Relaxed structures from a DFT study of As on N's site in Si2CN4 (Aea2)

They can include metastable forms and reference structures, such as a clean host or a free molecule. Learned potentials proposed many of the starting structures, and made any amorphous part.

A periodic cell (AsC12N47Si24), relaxed in r2SCAN:
84
Lattice="10.9346 0 0 5.4673 -6.963 -7.2743 5.4673 6.963 -7.2743" pbc="T T T"
C 16.386 0.034 -14.335
N 13.828 -1.151 -11.873
N 19.359 -1.182 -11.895
C 13.665 0.044 -11.871
C 19.046 -0.019 -11.856
N 18.729 1.142 -11.771
N 13.507 1.239 -11.803
Si 7.691 -4.138 -9.714
Si 13.155 -4.15 -9.704
Si 10.431 -2.797 -9.723
Si 15.871 -2.821 -9.708
Si 16.96 2.776 -9.737
Si 11.457 2.863 -9.722
Si 8.712 4.137 -9.71
Si 14.223 4.147 -9.7
N 10.761 -1.159 -9.479
C 10.933 0.034 -9.517
C 16.427 -0.027 -9.472
N 16.686 1.144 -9.476
N 11.1 1.228 -9.495
N 16.168 -1.199 -9.4
N 11.648 -3.75 -8.956
N 17.121 -3.747 -8.963
N 8.92 -3.18 -8.97
N 12.965 3.227 -8.961
N 15.697 3.634 -8.963
N 10.232 3.81 -8.956
N 14.373 -3.201 -8.946
N 7.512 3.167 -8.945
Si 11.48 -4.119 -7.285
Si 5.984 -4.034 -7.273
Si 8.752 -2.822 -7.295
Si 14.181 -2.764 -7.29
Si 7.732 2.756 -7.285
Si 13.133 2.851 -7.293
Si 15.943 3.891 -7.299
Si 10.395 4.178 -7.284
N 13.626 -1.179 -7.109
C 8.309 -0.016 -7.091
C 13.58 0.025 -7.099
N 8.333 1.19 -7.101
N 5.746 5.427 -7.122
N 11.056 -5.732 -7.031
N 8.298 -1.219 -7.023
N 13.513 1.228 -7.036
N 10.774 5.801 -7.032
C 5.54 6.594 -7.011
As 15.711 -5.814 -6.528
N 7.533 -3.791 -6.545
N 13.005 -3.795 -6.528
N 10.269 -3.138 -6.538
N 15.738 -2.947 -6.547
N 6.173 2.889 -6.526
N 11.631 3.224 -6.533
N 8.876 3.818 -6.534
N 14.404 3.774 -6.543
Si 13.108 -4.171 -4.853
Si 7.666 -4.108 -4.856
Si 10.401 -2.775 -4.859
Si 11.483 2.857 -4.859
Si 14.244 4.149 -4.867
Si 8.741 4.186 -4.859
Si 4.904 -2.762 -4.837
Si 6.045 2.76 -4.814
N 10.77 -1.15 -4.609
C 10.939 0.043 -4.628
N 11.105 1.236 -4.587
N 5.12 -1.146 -4.425
C 5.43 0.015 -4.43
N 5.725 1.179 -4.345
N 6.163 -3.697 -4.112
N 11.612 -3.744 -4.111
N 3.416 -3.243 -4.102
N 8.883 -3.126 -4.115
N 7.549 3.2 -4.103
N 13.01 3.195 -4.119
N 4.826 3.787 -4.13
N 10.263 3.826 -4.116
N 2.831 -1.204 -2.218
C 2.706 -0.005 -2.222
C 8.265 -0.001 -2.173
N 2.571 1.193 -2.168
N 7.999 1.172 -2.211
N 8.53 -1.177 -2.083

A periodic cell (AsC12N47Si24, charge +2), relaxed in r2SCAN:
84
Lattice="10.9346 0 0 5.4673 -6.963 -7.2743 5.4673 6.963 -7.2743" pbc="T T T"
C 16.425 0.018 -14.332
C 11.274 -0.395 -14.041
As 11.082 1.101 -12.887
N 12.98 1.146 -12.255
C 13.523 0.024 -12.047
N 19.179 -1.228 -11.903
N 13.939 -1.066 -11.855
C 19.077 -0.028 -11.92
N 19.031 1.179 -11.905
Si 7.696 -4.179 -9.678
Si 13.133 -4.151 -9.723
Si 15.88 -2.88 -9.688
Si 10.41 -2.793 -9.721
Si 16.959 2.717 -9.744
Si 11.42 2.858 -9.727
Si 8.69 4.149 -9.714
Si 14.202 4.109 -9.711
N 11.067 1.217 -9.599
C 16.504 -0.109 -9.462
C 10.93 0.02 -9.516
N 16.665 1.081 -9.509
N 16.353 -1.302 -9.358
N 10.809 -1.175 -9.422
N 11.613 -3.798 -8.98
N 14.352 -3.195 -8.963
N 8.883 -3.127 -8.978
N 7.499 3.157 -8.959
N 12.93 3.208 -8.978
N 15.676 3.594 -8.983
N 10.211 3.804 -8.966
N 17.069 -3.905 -8.92
Si 11.466 -4.147 -7.298
Si 14.146 -2.78 -7.309
Si 8.808 -2.707 -7.319
Si 7.704 2.849 -7.281
Si 13.078 2.812 -7.305
Si 15.825 3.885 -7.333
Si 10.404 4.185 -7.295
N 16.353 5.583 -7.251
Si 6.023 -3.942 -7.223
N 13.663 -1.196 -7.051
C 13.587 0.005 -7.097
N 13.508 1.206 -7.087
N 10.882 5.778 -7.064
N 11.03 -5.744 -6.976
N 8.47 -1.094 -7.047
C 8.331 0.099 -7.027
N 8.213 1.294 -6.934
N 12.999 -3.822 -6.56
N 7.539 -3.592 -6.545
N 10.282 -3.137 -6.547
N 15.688 -3.022 -6.543
N 6.162 3.116 -6.528
N 11.583 3.164 -6.536
N 14.33 3.757 -6.544
N 8.859 3.918 -6.542
Si 13.138 -4.167 -4.884
Si 7.648 -3.999 -4.902
Si 10.438 -2.833 -4.862
Si 11.466 2.78 -4.859
Si 14.164 4.123 -4.854
Si 8.779 4.16 -4.853
Si 4.868 -2.69 -4.849
Si 6.007 2.862 -4.833
C 10.92 -0.029 -4.583
N 11.078 1.166 -4.587
N 10.753 -1.222 -4.51
N 5.24 -1.107 -4.503
C 5.455 0.078 -4.529
N 5.676 1.257 -4.481
N 6.124 -3.699 -4.151
N 11.626 -3.84 -4.131
N 8.922 -3.271 -4.103
N 3.392 -3.168 -4.12
N 12.981 3.123 -4.089
N 7.513 3.287 -4.109
N 10.265 3.781 -4.102
N 4.778 3.852 -4.137
C 8.256 -0.017 -2.261
N 8.048 1.171 -2.274
N 2.805 -1.204 -2.175
N 8.484 -1.204 -2.195
C 2.745 -0.003 -2.157
N 2.683 1.2 -2.058

A periodic cell (AsC12N47Si24, charge -2), relaxed in r2SCAN:
84
Lattice="10.9346 0 0 5.4673 -6.963 -7.2743 5.4673 6.963 -7.2743" pbc="T T T"
C 16.391 0.032 -14.271
N 13.718 -1.196 -11.889
C 13.618 0.007 -11.891
C 19.146 0.039 -11.869
N 19.265 -1.164 -11.82
N 13.535 1.211 -11.816
N 19.008 1.237 -11.846
Si 13.125 -4.202 -9.689
Si 10.406 -2.807 -9.693
Si 15.813 -2.771 -9.704
Si 16.992 2.747 -9.72
Si 11.405 2.871 -9.679
Si 14.218 4.08 -9.691
Si 7.645 -4.207 -9.644
Si 8.649 4.332 -9.637
N 15.812 -1.093 -9.477
C 16.34 -0.011 -9.53
N 16.86 1.072 -9.538
N 10.775 -1.168 -9.419
C 10.908 0.032 -9.442
N 11.043 1.232 -9.394
N 17.127 -3.515 -8.953
N 8.914 -3.206 -8.951
N 7.554 3.12 -8.968
N 15.645 3.488 -8.957
N 11.628 -3.775 -8.939
N 14.341 -3.257 -8.934
N 12.929 3.221 -8.938
N 10.218 3.874 -8.939
N 6.085 5.325 -7.707
Si 15.996 4.068 -7.351
Si 5.978 -4.099 -7.317
Si 11.471 -4.117 -7.259
Si 8.733 -2.824 -7.288
Si 14.189 -2.795 -7.278
Si 7.691 2.805 -7.286
Si 13.163 2.885 -7.264
Si 10.39 4.185 -7.263
N 8.384 -1.185 -7.068
N 13.721 -1.163 -7.104
C 8.282 0.013 -7.062
C 13.636 0.041 -7.084
N 11.108 -5.741 -6.98
N 8.197 1.213 -6.991
N 13.538 1.244 -7.018
As 16.148 -6.176 -6.947
N 10.753 5.804 -6.929
N 12.98 -3.753 -6.504
N 7.503 -3.726 -6.51
N 10.25 -3.154 -6.517
N 15.703 -3.06 -6.514
N 6.152 3.002 -6.506
N 11.639 3.232 -6.511
N 8.881 3.799 -6.517
N 14.413 3.861 -6.54
Si 7.63 -4.137 -4.856
Si 13.161 -4.091 -4.824
Si 4.915 -2.774 -4.829
Si 10.39 -2.806 -4.838
Si 5.99 2.792 -4.822
Si 11.486 2.853 -4.833
Si 8.707 4.151 -4.849
Si 14.216 4.175 -4.844
N 5.4 -1.176 -4.551
N 10.75 -1.17 -4.583
C 10.92 0.025 -4.613
N 11.07 1.222 -4.607
C 5.458 0.024 -4.498
N 5.54 1.223 -4.391
N 6.121 -3.774 -4.086
N 11.618 -3.774 -4.106
N 8.865 -3.166 -4.108
N 3.394 -3.074 -4.067
N 7.52 3.147 -4.09
N 13.013 3.162 -4.093
N 4.812 3.843 -4.108
N 10.24 3.824 -4.11
C 8.261 -0.056 -2.165
N 7.919 1.101 -2.213
N 8.577 -1.22 -2.094
N 2.82 -1.055 -2.092
N 2.301 1.199 -1.904
C 2.102 -0.062 -1.604
C 0.909 -0.4 -0.608

A periodic cell (AsC12N47Si24, charge -4), relaxed in r2SCAN:
84
Lattice="10.9346 0 0 5.4673 -6.963 -7.2743 5.4673 6.963 -7.2743" pbc="T T T"
C 16.37 0.021 -14.317
C 13.67 0.047 -11.911
C 19.094 0.02 -11.852
N 13.576 1.25 -11.851
N 19.267 -1.176 -11.783
N 13.814 -1.149 -11.843
N 18.874 1.207 -11.834
Si 13.124 -4.126 -9.703
Si 10.371 -2.837 -9.71
Si 15.838 -2.759 -9.696
Si 11.441 2.846 -9.684
Si 16.93 2.867 -9.721
Si 14.201 4.147 -9.692
Si 7.619 -4.307 -9.626
N 16.493 1.241 -9.601
Si 8.638 4.317 -9.626
N 10.755 -1.195 -9.468
C 10.957 -0.005 -9.5
C 16.254 0.069 -9.542
N 15.978 -1.096 -9.436
N 11.169 1.183 -9.446
N 17.112 -3.546 -8.952
N 8.884 -3.209 -8.978
N 7.52 3.074 -8.985
N 15.68 3.745 -8.956
N 11.618 -3.763 -8.942
N 14.321 -3.158 -8.949
N 12.961 3.214 -8.935
N 10.213 3.774 -8.944
Si 5.963 -4.175 -7.323
Si 11.456 -4.122 -7.268
Si 8.712 -2.812 -7.324
Si 14.191 -2.788 -7.268
Si 7.621 2.842 -7.285
Si 13.176 2.914 -7.252
Si 16.065 4.143 -7.267
Si 10.36 4.161 -7.291
N 6.329 5.25 -7.195
N 8.419 -1.159 -7.116
N 13.723 -1.149 -7.061
C 8.302 0.043 -7.103
C 13.64 0.057 -7.051
N 11.097 -5.75 -7.001
N 8.219 1.241 -7.037
N 13.541 1.262 -6.995
N 10.748 5.791 -6.996
As 5.246 -6.232 -6.887
N 12.967 -3.753 -6.513
N 7.485 -3.676 -6.52
N 10.232 -3.156 -6.537
N 15.695 -3.081 -6.519
N 6.059 2.805 -6.524
N 11.639 3.253 -6.516
N 8.877 3.766 -6.505
N 14.411 3.889 -6.532
Si 7.624 -4.116 -4.884
Si 10.365 -2.779 -4.863
Si 8.7 4.188 -4.862
Si 13.14 -4.095 -4.826
Si 4.905 -2.803 -4.836
Si 5.982 2.75 -4.826
Si 11.475 2.879 -4.835
Si 14.199 4.155 -4.838
N 5.344 -1.18 -4.598
N 10.694 -1.134 -4.636
C 10.869 0.059 -4.645
N 11.008 1.255 -4.638
C 5.478 0.004 -4.451
N 5.651 1.185 -4.249
N 6.142 -3.748 -4.075
N 11.61 -3.704 -4.12
N 3.404 -3.133 -4.068
N 8.857 -3.144 -4.109
N 12.998 3.145 -4.098
N 7.499 3.205 -4.103
N 4.789 3.783 -4.114
N 10.233 3.852 -4.108
N 8.355 -1.179 -2.172
C 8.207 0.017 -2.195
N 8.011 1.205 -2.206
N 2.838 -1.123 -2.006
N 2.294 1.163 -1.822
C 2.038 -0.14 -1.431
C 1.072 -0.443 -0.464

A periodic cell (AsC12N47Si24, charge -3, atomic moments summing to 0.5 μB), relaxed in r2SCAN:
84
Lattice="10.9346 0 0 5.4673 -6.963 -7.2743 5.4673 6.963 -7.2743" pbc="T T T"
C 16.386 0.025 -14.281
N 13.732 -1.194 -11.883
C 13.625 0.008 -11.906
C 19.144 0.036 -11.87
N 19.272 -1.166 -11.817
N 13.546 1.212 -11.836
N 18.985 1.231 -11.844
Si 13.123 -4.195 -9.695
Si 10.403 -2.814 -9.702
Si 15.813 -2.76 -9.706
Si 16.988 2.77 -9.717
Si 11.413 2.872 -9.68
Si 14.226 4.085 -9.69
Si 7.637 -4.23 -9.635
Si 8.638 4.355 -9.635
N 15.779 -1.076 -9.499
C 10.931 0.025 -9.462
C 16.308 0.007 -9.544
N 16.823 1.092 -9.547
N 10.799 -1.176 -9.441
N 11.071 1.224 -9.407
N 17.136 -3.472 -8.953
N 8.911 -3.19 -8.964
N 7.556 3.111 -8.975
N 15.662 3.533 -8.955
N 11.625 -3.777 -8.94
N 14.336 -3.248 -8.94
N 12.939 3.22 -8.937
N 10.217 3.858 -8.943
N 6.169 5.314 -7.49
Si 5.973 -4.121 -7.333
Si 11.47 -4.122 -7.262
Si 8.73 -2.823 -7.301
Si 14.193 -2.801 -7.278
Si 7.672 2.81 -7.29
Si 13.172 2.892 -7.26
Si 16.036 4.099 -7.325
Si 10.379 4.175 -7.271
N 8.409 -1.178 -7.07
N 13.714 -1.166 -7.107
C 8.308 0.021 -7.076
C 13.632 0.038 -7.086
As 16.118 -6.174 -6.979
N 11.11 -5.748 -6.987
N 8.233 1.221 -7.018
N 13.535 1.243 -7.02
N 10.75 5.797 -6.939
N 12.979 -3.756 -6.506
N 7.498 -3.707 -6.514
N 10.247 -3.162 -6.523
N 15.705 -3.055 -6.518
N 6.123 2.906 -6.517
N 11.64 3.234 -6.515
N 8.878 3.786 -6.515
N 14.418 3.862 -6.539
Si 7.626 -4.137 -4.87
Si 8.704 4.151 -4.855
Si 13.162 -4.091 -4.823
Si 4.915 -2.783 -4.832
Si 10.386 -2.806 -4.844
Si 5.986 2.77 -4.828
Si 11.489 2.858 -4.833
Si 14.217 4.169 -4.848
N 10.741 -1.167 -4.601
C 10.914 0.028 -4.62
N 11.062 1.225 -4.617
N 5.402 -1.183 -4.546
C 5.457 0.015 -4.469
N 5.545 1.212 -4.335
N 6.129 -3.77 -4.083
N 11.618 -3.766 -4.111
N 8.866 -3.171 -4.109
N 3.4 -3.085 -4.069
N 7.515 3.149 -4.097
N 13.013 3.162 -4.097
N 4.813 3.828 -4.115
N 10.237 3.826 -4.112
C 8.255 -0.048 -2.176
N 7.917 1.11 -2.225
N 8.551 -1.216 -2.112
N 2.794 -1.059 -2.087
N 2.292 1.211 -1.855
C 2.038 -0.075 -1.541
C 0.962 -0.394 -0.588

A periodic cell (AsC12N47Si24, charge -1, atomic moments summing to 0.5 μB), relaxed in r2SCAN:
84
Lattice="10.9346 0 0 5.4673 -6.963 -7.2743 5.4673 6.963 -7.2743" pbc="T T T"
C 16.377 0.032 -14.328
N 19.358 -1.174 -11.852
C 13.662 0.041 -11.858
N 13.834 -1.153 -11.843
C 19.048 -0.01 -11.844
N 18.71 1.145 -11.763
N 13.514 1.236 -11.786
Si 7.678 -4.138 -9.705
Si 13.142 -4.145 -9.695
Si 10.411 -2.799 -9.711
Si 15.875 -2.838 -9.691
Si 16.932 2.787 -9.72
Si 11.447 2.863 -9.71
Si 8.695 4.135 -9.702
Si 14.21 4.144 -9.693
N 10.75 -1.161 -9.468
C 10.921 0.033 -9.506
C 16.418 -0.031 -9.477
N 16.635 1.15 -9.483
N 11.091 1.226 -9.475
N 16.201 -1.213 -9.407
N 17.11 -3.772 -8.951
N 8.901 -3.17 -8.958
N 15.674 3.647 -8.951
N 11.633 -3.748 -8.946
N 14.361 -3.193 -8.941
N 7.501 3.15 -8.947
N 12.951 3.226 -8.949
N 10.217 3.804 -8.946
Si 11.466 -4.115 -7.275
Si 8.724 -2.821 -7.283
Si 14.179 -2.771 -7.277
Si 7.69 2.782 -7.271
Si 13.139 2.865 -7.279
Si 15.96 4.022 -7.29
Si 10.38 4.172 -7.275
N 5.908 5.429 -7.267
Si 5.941 -4.124 -7.244
C 6.006 6.663 -7.24
N 13.626 -1.174 -7.11
C 8.283 -0.001 -7.072
C 13.58 0.031 -7.092
N 8.276 1.205 -7.07
N 11.057 -5.735 -7.026
N 8.306 -1.205 -7.014
N 13.513 1.235 -7.022
N 10.759 5.8 -7.025
As 15.777 -5.979 -6.583
N 7.514 -3.785 -6.536
N 12.985 -3.783 -6.518
N 10.249 -3.142 -6.53
N 15.725 -2.954 -6.541
N 6.14 2.919 -6.517
N 11.621 3.223 -6.527
N 8.866 3.815 -6.521
N 14.389 3.806 -6.539
Si 7.647 -4.117 -4.857
Si 10.384 -2.782 -4.85
Si 11.474 2.858 -4.852
Si 14.231 4.162 -4.865
Si 13.101 -4.17 -4.846
Si 4.895 -2.777 -4.84
Si 6.019 2.768 -4.818
Si 8.725 4.182 -4.846
N 10.752 -1.152 -4.608
C 10.932 0.039 -4.625
N 11.112 1.23 -4.59
N 5.132 -1.158 -4.42
C 5.42 0.009 -4.435
N 5.698 1.179 -4.362
N 6.152 -3.702 -4.097
N 11.601 -3.742 -4.102
N 3.406 -3.242 -4.094
N 8.867 -3.131 -4.109
N 7.525 3.201 -4.094
N 12.993 3.21 -4.111
N 4.803 3.782 -4.113
N 10.246 3.812 -4.104
N 2.839 -1.202 -2.223
C 2.715 -0.003 -2.229
C 8.241 0.002 -2.173
N 2.629 1.202 -2.228
N 7.976 1.176 -2.211
N 8.485 -1.178 -2.101

A periodic cell (AsC12N47Si24, charge +1, atomic moments summing to 0.6 μB), relaxed in r2SCAN:
84
Lattice="10.9346 0 0 5.4673 -6.963 -7.2743 5.4673 6.963 -7.2743" pbc="T T T"
C 16.422 0.02 -14.339
As 10.756 1.132 -13.179
N 13.378 1.233 -11.954
N 19.207 -1.227 -11.944
C 19.037 -0.037 -11.896
C 13.706 0.066 -11.895
N 13.982 -1.102 -11.804
N 18.907 1.16 -11.816
Si 7.705 -4.173 -9.686
Si 13.142 -4.152 -9.721
Si 15.885 -2.889 -9.696
Si 10.418 -2.781 -9.716
Si 16.959 2.707 -9.749
Si 11.425 2.872 -9.742
Si 8.689 4.139 -9.713
Si 14.205 4.12 -9.714
N 11.043 1.237 -9.585
C 16.508 -0.117 -9.465
C 10.92 0.038 -9.53
N 16.704 1.067 -9.505
N 16.334 -1.305 -9.36
N 10.798 -1.159 -9.436
N 11.629 -3.773 -8.972
N 8.896 -3.138 -8.97
N 7.497 3.152 -8.953
N 12.931 3.218 -8.98
N 15.662 3.543 -8.991
N 10.211 3.812 -8.964
N 17.088 -3.89 -8.933
N 14.37 -3.219 -8.95
N 16.337 5.55 -7.385
Si 11.476 -4.139 -7.294
Si 14.165 -2.785 -7.301
Si 8.796 -2.748 -7.301
Si 7.711 2.839 -7.272
Si 13.086 2.815 -7.314
Si 15.84 3.875 -7.349
Si 10.402 4.182 -7.291
Si 6.024 -3.974 -7.233
N 13.633 -1.206 -7.09
C 13.565 -0.004 -7.118
N 13.484 1.197 -7.093
N 10.866 5.782 -7.058
N 11.045 -5.742 -7.006
N 8.451 -1.128 -7.037
C 8.304 0.065 -7.027
C 5.47 6.64 -6.962
N 8.17 1.259 -6.947
N 13.013 -3.833 -6.547
N 7.547 -3.664 -6.537
N 10.289 -3.139 -6.54
N 15.718 -2.981 -6.547
N 6.169 3.113 -6.524
N 11.599 3.18 -6.536
N 14.349 3.734 -6.544
N 8.872 3.89 -6.533
Si 13.129 -4.173 -4.867
Si 7.671 -4.055 -4.87
Si 10.429 -2.812 -4.855
Si 11.474 2.798 -4.861
Si 14.187 4.121 -4.862
Si 4.886 -2.697 -4.841
Si 6.022 2.86 -4.829
Si 8.771 4.202 -4.842
C 10.968 -0.018 -4.602
N 11.112 1.177 -4.607
N 10.827 -1.212 -4.529
N 5.146 -1.089 -4.473
C 5.416 0.084 -4.514
N 5.675 1.256 -4.481
N 11.616 -3.825 -4.128
N 6.149 -3.661 -4.137
N 3.404 -3.197 -4.115
N 8.902 -3.156 -4.117
N 12.993 3.138 -4.095
N 7.527 3.262 -4.105
N 4.792 3.849 -4.13
N 10.266 3.764 -4.101
N 2.791 -1.212 -2.189
C 2.743 -0.009 -2.183
C 8.26 -0.017 -2.214
N 8.018 1.165 -2.24
N 8.518 -1.195 -2.126
N 2.691 1.195 -2.105

A periodic cell (AsC12N47Si24), relaxed in r2SCAN:
84
Lattice="10.9346 0 0 5.4673 -6.963 -7.2743 5.4673 6.963 -7.2743" pbc="T T T"
C 10.916 0.07 -14.457
C 16.416 0.006 -14.293
N 14.232 1.072 -12.354
C 13.992 -0.094 -12.112
N 13.752 -1.246 -11.826
N 19.387 -1.092 -11.78
C 19.157 0.092 -11.841
N 18.94 1.28 -11.835
As 11.259 2.08 -11.571
Si 13.137 -4.194 -9.71
Si 7.661 -4.084 -9.725
Si 10.431 -2.834 -9.713
Si 15.833 -2.758 -9.736
Si 16.91 2.888 -9.711
Si 14.126 4.083 -9.715
Si 8.753 4.206 -9.687
N 16.127 -1.111 -9.525
C 16.351 0.073 -9.51
N 10.828 -1.211 -9.443
N 16.57 1.257 -9.44
Si 11.412 2.566 -9.368
N 11.622 -3.826 -8.96
N 17.096 -3.658 -8.99
N 8.907 -3.155 -8.984
N 14.323 -3.161 -8.991
C 10.963 -0.088 -9.033
N 7.491 3.261 -8.966
N 15.672 3.832 -8.963
N 12.985 3.095 -8.878
N 10.232 3.745 -8.897
N 11.11 1.045 -8.602
Si 5.97 -4.064 -7.337
Si 11.474 -4.14 -7.275
Si 8.729 -2.805 -7.317
Si 14.158 -2.738 -7.331
Si 7.636 2.834 -7.303
Si 15.872 4.217 -7.291
N 5.496 -5.69 -7.25
Si 13.182 2.865 -7.187
Si 10.375 4.161 -7.232
N 13.728 -1.112 -7.116
C 8.163 0.005 -7.091
N 7.965 1.193 -7.084
N 5.4 5.83 -7.066
N 11.218 -5.785 -7.025
N 8.356 -1.185 -7.044
C 13.69 0.087 -6.982
N 10.684 5.793 -6.952
N 13.659 1.282 -6.791
N 7.527 -3.817 -6.606
N 15.695 -3.041 -6.608
N 12.973 -3.712 -6.532
N 10.227 -3.187 -6.535
N 6.119 3.185 -6.545
N 11.631 3.221 -6.504
N 8.861 3.755 -6.516
N 14.354 3.933 -6.516
Si 7.907 -4.41 -5.015
Si 13.107 -4.054 -4.851
Si 4.896 -2.826 -4.9
Si 10.352 -2.788 -4.859
Si 5.968 2.767 -4.878
Si 11.47 2.848 -4.841
Si 8.687 4.092 -4.847
Si 14.218 4.236 -4.831
N 5.596 1.11 -4.653
N 10.601 -1.139 -4.609
C 5.571 -0.096 -4.598
C 10.882 0.035 -4.621
N 11.154 1.208 -4.574
N 5.554 -1.31 -4.489
N 11.594 -3.708 -4.108
N 8.85 -3.261 -4.117
N 3.355 -3.023 -4.121
N 7.488 3.094 -4.118
N 12.981 3.26 -4.117
N 4.787 3.768 -4.108
N 10.218 3.783 -4.116
N 8.219 -1.257 -2.216
C 8.154 -0.053 -2.219
C 2.763 0.058 -2.173
N 2.5 1.234 -2.204
N 8.086 1.153 -2.165
N 3.032 -1.117 -2.083

A periodic cell (AsC12N47Si24, charge +2), relaxed in r2SCAN:
84
Lattice="10.9346 0 0 5.4673 -6.963 -7.2743 5.4673 6.963 -7.2743" pbc="T T T"
C 10.949 0.037 -14.449
C 16.37 0.05 -14.259
N 13.762 -1.148 -11.872
C 13.391 -0.025 -11.855
C 19.102 0.007 -11.853
N 19.399 -1.156 -11.8
N 13.007 1.165 -11.787
N 18.831 1.186 -11.832
As 10.938 1.938 -11.527
Si 13.167 -4.206 -9.712
Si 7.686 -4.139 -9.745
Si 10.449 -2.883 -9.721
Si 15.869 -2.726 -9.726
Si 16.953 2.906 -9.739
Si 14.147 4.075 -9.683
Si 8.821 4.152 -9.709
N 16.588 1.27 -9.57
N 10.87 -1.255 -9.465
C 16.385 0.084 -9.509
N 16.165 -1.099 -9.402
Si 11.409 2.509 -9.3
N 11.64 -3.871 -8.961
N 17.111 -3.704 -9.028
N 8.922 -3.196 -8.988
N 14.343 -3.151 -9.008
C 10.994 -0.147 -9.015
N 7.536 3.262 -8.983
N 15.703 3.82 -8.978
N 13.003 3.034 -8.903
N 10.272 3.731 -8.881
N 11.134 0.982 -8.568
Si 5.985 -4.114 -7.393
Si 14.162 -2.762 -7.352
Si 11.464 -4.138 -7.272
Si 8.751 -2.762 -7.345
Si 7.69 2.853 -7.311
Si 15.899 4.187 -7.303
N 5.537 -5.718 -7.191
Si 13.205 2.828 -7.193
Si 10.42 4.19 -7.229
N 8.28 -1.175 -7.084
C 8.185 0.03 -7.113
N 8.077 1.228 -7.086
N 5.432 5.8 -7.072
N 13.772 -1.163 -6.977
N 10.751 5.821 -7.033
N 11.029 -5.717 -6.866
C 13.71 0.044 -6.927
N 13.656 1.242 -6.796
N 15.733 -3.067 -6.665
N 7.532 -3.803 -6.615
N 13.005 -3.775 -6.556
N 10.255 -3.104 -6.553
N 6.164 3.175 -6.562
N 11.657 3.224 -6.513
N 8.886 3.827 -6.52
N 14.387 3.885 -6.533
Si 7.779 -4.187 -5.001
Si 4.917 -2.708 -5.031
Si 13.118 -4.155 -4.892
Si 10.384 -2.725 -4.876
Si 6.028 2.786 -4.895
Si 8.729 4.129 -4.853
Si 11.475 2.871 -4.845
Si 14.244 4.174 -4.847
N 5.746 1.102 -4.653
N 10.519 -1.088 -4.559
C 5.679 -0.089 -4.61
C 10.803 0.087 -4.588
N 11.055 1.264 -4.552
N 5.614 -1.313 -4.503
N 11.665 -3.621 -4.13
N 3.573 -3.301 -4.129
N 8.868 -3.276 -4.11
N 7.527 3.157 -4.113
N 13.009 3.203 -4.133
N 4.814 3.723 -4.118
N 10.264 3.895 -4.131
N 3.077 -1.158 -2.422
C 2.791 0.012 -2.31
N 8.205 -1.28 -2.21
C 8.172 -0.071 -2.232
N 8.126 1.137 -2.207
N 2.514 1.178 -2.172

A periodic cell (AsC12N47Si24, charge -2), relaxed in r2SCAN:
84
Lattice="10.9346 0 0 5.4673 -6.963 -7.2743 5.4673 6.963 -7.2743" pbc="T T T"
C 16.487 -0.028 -14.368
N 14.378 1.125 -12.482
C 14.181 -0.037 -12.194
N 13.993 -1.191 -11.871
C 19.053 0.066 -11.873
N 18.919 1.261 -11.859
N 19.144 -1.141 -11.83
As 11.366 1.521 -11.505
N 10.283 -2.976 -11.361
Si 13.149 -4.162 -9.726
Si 7.684 -4.149 -9.676
Si 10.427 -2.771 -9.66
Si 15.88 -2.814 -9.703
Si 16.933 2.861 -9.7
Si 8.806 4.132 -9.705
Si 14.126 4.068 -9.722
N 16.181 -1.155 -9.514
C 16.375 0.034 -9.505
Si 11.44 2.488 -9.488
N 16.568 1.225 -9.446
N 10.741 -1.186 -9.214
N 11.646 -3.781 -8.958
N 14.371 -3.211 -8.969
N 15.682 3.804 -8.96
N 17.131 -3.696 -8.941
N 8.919 -3.198 -8.949
C 10.928 -0.048 -8.867
N 12.979 3.106 -8.885
N 7.518 3.209 -8.95
N 10.272 3.676 -8.911
N 11.086 1.09 -8.461
N 16.38 -5.675 -7.281
Si 11.507 -4.146 -7.278
Si 8.728 -2.844 -7.279
Si 14.203 -2.75 -7.307
N 13.639 -1.136 -7.283
Si 7.658 2.829 -7.276
Si 10.433 4.106 -7.266
Si 15.87 4.222 -7.294
C 16.32 -6.872 -7.196
Si 5.955 -4.044 -7.246
Si 13.195 2.83 -7.209
N 11.29 -5.817 -7.116
C 13.663 0.051 -7.075
N 16.242 5.85 -7.088
N 8.373 -1.202 -7.024
C 8.144 -0.016 -7.043
N 7.905 1.168 -7.013
N 10.766 5.755 -7.027
N 13.677 1.243 -6.846
N 7.528 -3.835 -6.566
N 15.714 -3.001 -6.562
N 12.996 -3.717 -6.52
N 10.242 -3.229 -6.523
N 11.675 3.201 -6.472
N 6.161 3.271 -6.526
N 8.922 3.727 -6.512
N 14.375 3.879 -6.497
Si 7.821 -4.478 -4.961
N 4.545 -0.752 -5.019
Si 13.174 -4.038 -4.837
Si 10.344 -2.859 -4.84
Si 5.067 -2.49 -4.813
C 5.034 0.316 -4.779
Si 11.526 2.789 -4.822
Si 5.982 2.938 -4.838
Si 8.782 4.128 -4.849
Si 14.202 4.237 -4.817
N 10.577 -1.19 -4.604
C 10.896 -0.026 -4.623
N 11.204 1.141 -4.588
N 5.562 1.375 -4.447
N 11.625 -3.727 -4.094
N 8.843 -3.316 -4.102
N 3.427 -3.079 -4.105
N 7.518 3.24 -4.106
N 13.04 3.173 -4.083
N 10.278 3.719 -4.088
C 8.171 -0.045 -2.273
N 8.062 1.158 -2.277
N 8.283 -1.247 -2.223
C 2.784 -0.012 -2.13
N 2.527 1.169 -2.146
N 3.036 -1.19 -2.041
